Relaxed structures: MgCdZnTe3

In MgCdZnTe3, one Zn atom in 4 was replaced by B, Ga or In. All runs used one cell of 24 atoms, in which the atoms and the lattice relaxed.

B substituting for Zn in MgCdZnTe3 (P3m1), 1 in 4, spin-polarized, relaxed in r2SCAN:
{"group": "P3m1", "cell": {"a": 8.96, "c": 10.966}, "sites": [["B", "1a", 0, 0, 0.5002], ["Cd", "1b", "1/3", "2/3", 0.1684], ["Cd", "3d", 0.3257, 0.1628, 0.1813], ["Mg", "1c", "2/3", "1/3", 0.839], ["Mg", "3d", 0.1656, 0.3311, 0.8195], ["Te", "1a", 0, 0, 0.7144], ["Te", "1b", "1/3", "2/3", 0.4264], ["Te", "1c", "2/3", "1/3", 0.0941], ["Te", "3d", 0.1651, 0.3301, 0.0734], ["Te", "3d", 0.3071, 0.1536, 0.4383], ["Te", "3d", 0.5021, 0.0041, 0.7411], ["Zn", "3d", 0.5009, 0.0018, 0.4989]]}

B substituting for Zn in MgCdZnTe3 (P3m1), 1 in 4, spin-polarized, relaxed in PBE:
{"group": "P3m1", "cell": {"a": 9.043, "c": 11.041}, "sites": [["B", "1a", 0, 0, 0.5], ["Cd", "1b", "1/3", "2/3", 0.1668], ["Cd", "3d", 0.3246, 0.1623, 0.181], ["Mg", "1c", "2/3", "1/3", 0.8409], ["Mg", "3d", 0.1657, 0.3314, 0.8188], ["Te", "1a", 0, 0, 0.7131], ["Te", "1b", "1/3", "2/3", 0.4254], ["Te", "1c", "2/3", "1/3", 0.0964], ["Te", "3d", 0.165, 0.3299, 0.0728], ["Te", "3d", 0.3015, 0.1507, 0.4388], ["Te", "3d", 0.5024, 0.0049, 0.7421], ["Zn", "3d", 0.5004, 0.0008, 0.4989]]}

Ga substituting for Zn in MgCdZnTe3 (P3m1), 1 in 4, spin-polarized, relaxed in r2SCAN:
{"group": "P3m1", "cell": {"a": 9.091, "c": 11.069}, "sites": [["Cd", "1b", "1/3", "2/3", 0.1749], ["Cd", "3d", 0.3363, 0.1682, 0.1722], ["Ga", "1a", 0, 0, 0.4914], ["Mg", "1c", "2/3", "1/3", 0.8227], ["Mg", "3d", 0.1667, 0.3334, 0.8285], ["Te", "1a", 0, 0, 0.7434], ["Te", "1b", "1/3", "2/3", 0.4307], ["Te", "1c", "2/3", "1/3", 0.0744], ["Te", "3d", 0.0014, 0.5007, 0.7421], ["Te", "3d", 0.1666, 0.3333, 0.0812], ["Te", "3d", 0.3485, 0.1742, 0.4279], ["Zn", "3d", 0.0008, 0.5004, 0.5022]]}

Ga substituting for Zn in MgCdZnTe3 (P3m1), 1 in 4, spin-polarized, relaxed in PBE:
{"group": "P3m1", "cell": {"a": 9.174, "c": 11.176}, "sites": [["Cd", "1b", "1/3", "2/3", 0.1749], ["Cd", "3d", 0.3361, 0.168, 0.1712], ["Ga", "1a", 0, 0, 0.4937], ["Mg", "1c", "2/3", "1/3", 0.823], ["Mg", "3d", 0.1671, 0.3342, 0.8289], ["Te", "1a", 0, 0, 0.7466], ["Te", "1b", "1/3", "2/3", 0.4304], ["Te", "1c", "2/3", "1/3", 0.0743], ["Te", "3d", 0.0012, 0.5006, 0.7423], ["Te", "3d", 0.1669, 0.3337, 0.081], ["Te", "3d", 0.3476, 0.1738, 0.427], ["Zn", "3d", 0.0006, 0.5003, 0.502]]}

In substituting for Zn in MgCdZnTe3 (P3m1), 1 in 4, spin-polarized, relaxed in r2SCAN:
{"group": "P3m1", "cell": {"a": 9.144, "c": 11.114}, "sites": [["Cd", "1b", "1/3", "2/3", 0.1775], ["Cd", "3d", 0.3386, 0.1693, 0.1683], ["In", "1a", 0, 0, 0.4903], ["Mg", "1c", "2/3", "1/3", 0.819], ["Mg", "3d", 0.168, 0.3361, 0.8314], ["Te", "1a", 0, 0, 0.7567], ["Te", "1b", "1/3", "2/3", 0.4323], ["Te", "1c", "2/3", "1/3", 0.0694], ["Te", "3d", 0.0023, 0.5012, 0.7421], ["Te", "3d", 0.1674, 0.3349, 0.0834], ["Te", "3d", 0.3617, 0.1809, 0.4235], ["Zn", "3d", 0.0023, 0.5011, 0.5029]]}

In substituting for Zn in MgCdZnTe3 (P3m1), 1 in 4, spin-polarized, relaxed in PBE:
{"group": "P3m1", "cell": {"a": 9.224, "c": 11.226}, "sites": [["Cd", "1b", "1/3", "2/3", 0.1771], ["Cd", "3d", 0.3382, 0.1691, 0.1673], ["In", "1a", 0, 0, 0.4932], ["Mg", "1c", "2/3", "1/3", 0.8196], ["Mg", "3d", 0.1684, 0.3368, 0.8317], ["Te", "1a", 0, 0, 0.7594], ["Te", "1b", "1/3", "2/3", 0.4317], ["Te", "1c", "2/3", "1/3", 0.0696], ["Te", "3d", 0.0021, 0.501, 0.7423], ["Te", "3d", 0.1676, 0.3353, 0.083], ["Te", "3d", 0.3605, 0.1802, 0.4226], ["Zn", "3d", 0.002, 0.501, 0.5029]]}
